Relaxed structures: Sn2O3

Biaxial strain was applied to Sn2O3 in the (001) plane. Positive strain is tensile. The atoms and the rest of the lattice relaxed, so that the only stress is the imposed one.

Sn2O3 (C2/m), relaxed in HSE06+D3(BJ) (our DFT code):
{"group": "C2/m", "cell": {"a": 14.284, "b": 3.191, "c": 7.734, "beta": 120.78}, "sites": [["O", "4i", 0.0118, 0.5, 0.2631], ["O", "4i", 0.1324, 0, 0.6414], ["O", "4i", 0.1806, 0, 0.0208], ["Sn", "4i", 0.1228, 0, 0.3578], ["Sn", "4i", 0.1483, 0.5, 0.8232]]}

Sn2O3 (C2/m), -2% biaxial strain in the (001) plane, relaxed in r2SCAN+D3(BJ) (our DFT code):
{"group": "C2/m", "cell": {"a": 14.278, "b": 3.15, "c": 7.835, "beta": 120.11}, "sites": [["O", "4i", 0.0118, 0.5, 0.2672], ["O", "4i", 0.135, 0, 0.6423], ["O", "4i", 0.179, 0, 0.0188], ["Sn", "4i", 0.1237, 0, 0.3594], ["Sn", "4i", 0.1491, 0.5, 0.823]]}

Sn2O3 (C2/m), -2% biaxial strain in the (001) plane, relaxed in rVV10 (our DFT code):
{"group": "C2/m", "cell": {"a": 14.234, "b": 3.217, "c": 7.721, "beta": 117.9}, "sites": [["O", "4i", 0.0133, 0.5, 0.2453], ["O", "4i", 0.1309, 0, 0.6412], ["O", "4i", 0.1799, 0, 0.0304], ["Sn", "4i", 0.1257, 0, 0.347], ["Sn", "4i", 0.1464, 0.5, 0.8261]]}

Sn2O3 (C2/m), -2% biaxial strain in the (001) plane, relaxed in HSE06+D3(BJ) (our DFT code):
{"group": "C2/m", "cell": {"a": 13.993, "b": 3.127, "c": 7.673, "beta": 119.06}, "sites": [["O", "4i", 0.0135, 0.5, 0.2585], ["O", "4i", 0.133, 0, 0.6412], ["O", "4i", 0.1792, 0, 0.0233], ["Sn", "4i", 0.1267, 0, 0.3559], ["Sn", "4i", 0.1478, 0.5, 0.8242]]}

Sn2O3 (C2/m), -2% biaxial strain in the (001) plane, relaxed in LDA (SIESTA):
{"group": "C2/m", "cell": {"a": 13.545, "b": 3.167, "c": 7.464, "beta": 116.32}, "sites": [["O", "4i", 0.0198, 0.5, 0.2313], ["O", "4i", 0.1272, 0, 0.6418], ["O", "4i", 0.1793, 0, 0.0391], ["Sn", "4i", 0.1355, 0, 0.3464], ["Sn", "4i", 0.1428, 0.5, 0.8285]]}

Sn2O3 (C2/m), -1% biaxial strain in the (001) plane, relaxed in r2SCAN+D3(BJ) (our DFT code):
{"group": "C2/m", "cell": {"a": 14.427, "b": 3.182, "c": 7.877, "beta": 120.97}, "sites": [["O", "4i", 0.0109, 0.5, 0.2701], ["O", "4i", 0.135, 0, 0.6427], ["O", "4i", 0.1796, 0, 0.017], ["Sn", "4i", 0.1216, 0, 0.3602], ["Sn", "4i", 0.1495, 0.5, 0.8224]]}

Sn2O3 (C2/m), -1% biaxial strain in the (001) plane, relaxed in rVV10 (our DFT code):
{"group": "C2/m", "cell": {"a": 14.378, "b": 3.25, "c": 7.741, "beta": 118.8}, "sites": [["O", "4i", 0.0123, 0.5, 0.2477], ["O", "4i", 0.1304, 0, 0.6405], ["O", "4i", 0.1807, 0, 0.0292], ["Sn", "4i", 0.1237, 0, 0.348], ["Sn", "4i", 0.1468, 0.5, 0.8254]]}

Sn2O3 (C2/m), -1% biaxial strain in the (001) plane, relaxed in HSE06+D3(BJ) (our DFT code):
{"group": "C2/m", "cell": {"a": 14.137, "b": 3.159, "c": 7.703, "beta": 119.92}, "sites": [["O", "4i", 0.0126, 0.5, 0.2609], ["O", "4i", 0.1329, 0, 0.6413], ["O", "4i", 0.1799, 0, 0.0219], ["Sn", "4i", 0.1247, 0, 0.3568], ["Sn", "4i", 0.1481, 0.5, 0.8236]]}

Sn2O3 (C2/m), -1% biaxial strain in the (001) plane, relaxed in LDA (SIESTA):
{"group": "C2/m", "cell": {"a": 13.681, "b": 3.2, "c": 7.469, "beta": 117.28}, "sites": [["O", "4i", 0.0189, 0.5, 0.2344], ["O", "4i", 0.1267, 0, 0.6404], ["O", "4i", 0.1798, 0, 0.0375], ["Sn", "4i", 0.1338, 0, 0.3469], ["Sn", "4i", 0.1432, 0.5, 0.8271]]}

Sn2O3 (C2/m), +1% biaxial strain in the (001) plane, relaxed in r2SCAN+D3(BJ) (our DFT code):
{"group": "C2/m", "cell": {"a": 14.724, "b": 3.246, "c": 7.96, "beta": 122.59}, "sites": [["O", "4i", 0.0091, 0.5, 0.2753], ["O", "4i", 0.1348, 0, 0.6433], ["O", "4i", 0.1807, 0, 0.0139], ["Sn", "4i", 0.1171, 0, 0.3612], ["Sn", "4i", 0.1502, 0.5, 0.8211]]}

Sn2O3 (C2/m), +1% biaxial strain in the (001) plane, relaxed in rVV10 (our DFT code):
{"group": "C2/m", "cell": {"a": 14.666, "b": 3.315, "c": 7.773, "beta": 120.46}, "sites": [["O", "4i", 0.0103, 0.5, 0.2506], ["O", "4i", 0.1288, 0, 0.6393], ["O", "4i", 0.1826, 0, 0.0281], ["Sn", "4i", 0.1196, 0, 0.3489], ["Sn", "4i", 0.1472, 0.5, 0.8245]]}

Sn2O3 (C2/m), +1% biaxial strain in the (001) plane, relaxed in HSE06+D3(BJ) (our DFT code):
{"group": "C2/m", "cell": {"a": 14.425, "b": 3.223, "c": 7.764, "beta": 121.6}, "sites": [["O", "4i", 0.011, 0.5, 0.265], ["O", "4i", 0.132, 0, 0.6415], ["O", "4i", 0.1814, 0, 0.0198], ["Sn", "4i", 0.1209, 0, 0.3586], ["Sn", "4i", 0.1485, 0.5, 0.8228]]}

Sn2O3 (C2/m), +1% biaxial strain in the (001) plane, relaxed in LDA (SIESTA):
{"group": "C2/m", "cell": {"a": 13.951, "b": 3.264, "c": 7.488, "beta": 119.17}, "sites": [["O", "4i", 0.0172, 0.5, 0.2398], ["O", "4i", 0.1256, 0, 0.6384], ["O", "4i", 0.1811, 0, 0.0348], ["Sn", "4i", 0.1305, 0, 0.3486], ["Sn", "4i", 0.1437, 0.5, 0.825]]}

Sn2O3 (C2/m), +2% biaxial strain in the (001) plane, relaxed in r2SCAN+D3(BJ) (our DFT code):
{"group": "C2/m", "cell": {"a": 14.679, "b": 3.278, "c": 7.999, "beta": 122.19}, "sites": [["O", "4i", 0.0082, 0.5, 0.739], ["O", "4i", 0.1344, 0, 0.6254], ["O", "4i", 0.1814, 0, 0.35], ["Sn", "4i", 0.1147, 0, 0.868], ["Sn", "4i", 0.1504, 0.5, 0.4802]]}

Sn2O3 (C2/m), +2% biaxial strain in the (001) plane, relaxed in rVV10 (our DFT code):
{"group": "C2/m", "cell": {"a": 14.811, "b": 3.348, "c": 7.797, "beta": 121.24}, "sites": [["O", "4i", 0.0092, 0.5, 0.2526], ["O", "4i", 0.1284, 0, 0.6389], ["O", "4i", 0.1834, 0, 0.0273], ["Sn", "4i", 0.1173, 0, 0.3491], ["Sn", "4i", 0.1476, 0.5, 0.824]]}

Sn2O3 (C2/m), +2% biaxial strain in the (001) plane, relaxed in HSE06+D3(BJ) (our DFT code):
{"group": "C2/m", "cell": {"a": 14.557, "b": 3.255, "c": 7.794, "beta": 122.32}, "sites": [["O", "4i", 0.0101, 0.5, 0.7537], ["O", "4i", 0.1315, 0, 0.6213], ["O", "4i", 0.1822, 0, 0.3452], ["Sn", "4i", 0.1189, 0, 0.8787], ["Sn", "4i", 0.1486, 0.5, 0.4747]]}

Sn2O3 (C2/m), +2% biaxial strain in the (001) plane, relaxed in LDA (SIESTA):
{"group": "C2/m", "cell": {"a": 14.088, "b": 3.297, "c": 7.494, "beta": 120.06}, "sites": [["O", "4i", 0.0163, 0.5, 0.2415], ["O", "4i", 0.1247, 0, 0.6373], ["O", "4i", 0.182, 0, 0.0342], ["Sn", "4i", 0.1286, 0, 0.3492], ["Sn", "4i", 0.1439, 0.5, 0.8244]]}

Sn2O3 (C2/m), +2% biaxial strain in the (001) plane, other dimensions held, relaxed in r2SCAN+D3(BJ) (our DFT code):
{"group": "C2/m", "cell": {"a": 14.869, "b": 3.278, "c": 7.961, "beta": 122.28}, "sites": [["O", "4i", 0.0065, 0.5, 0.2761], ["O", "4i", 0.1353, 0, 0.6445], ["O", "4i", 0.1818, 0, 0.0141], ["Sn", "4i", 0.1126, 0, 0.3588], ["Sn", "4i", 0.1514, 0.5, 0.8224]]}

Sn2O3 (C2/m), +2% biaxial strain in the (001) plane, other dimensions held, relaxed in rVV10 (our DFT code):
{"group": "C2/m", "cell": {"a": 14.814, "b": 3.348, "c": 7.795, "beta": 120.14}, "sites": [["O", "4i", 0.0078, 0.5, 0.2539], ["O", "4i", 0.1306, 0, 0.6412], ["O", "4i", 0.1833, 0, 0.0269], ["Sn", "4i", 0.1152, 0, 0.3474], ["Sn", "4i", 0.1489, 0.5, 0.8255]]}

Sn2O3 (C2/m), +2% biaxial strain in the (001) plane, other dimensions held, relaxed in HSE06+D3(BJ) (our DFT code):
{"group": "C2/m", "cell": {"a": 14.568, "b": 3.255, "c": 7.774, "beta": 121.26}, "sites": [["O", "4i", 0.0086, 0.5, 0.2662], ["O", "4i", 0.1327, 0, 0.6434], ["O", "4i", 0.1825, 0, 0.0199], ["Sn", "4i", 0.1169, 0, 0.3575], ["Sn", "4i", 0.1496, 0.5, 0.8244]]}

Sn2O3 (C2/m), +2% biaxial strain in the (001) plane, other dimensions held, relaxed in LDA (SIESTA):
{"group": "C2/m", "cell": {"a": 14.094, "b": 3.297, "c": 7.509, "beta": 118.72}, "sites": [["O", "4i", 0.0151, 0.5, 0.2428], ["O", "4i", 0.1267, 0, 0.6414], ["O", "4i", 0.182, 0, 0.0346], ["Sn", "4i", 0.1266, 0, 0.349], ["Sn", "4i", 0.1452, 0.5, 0.8272]]}
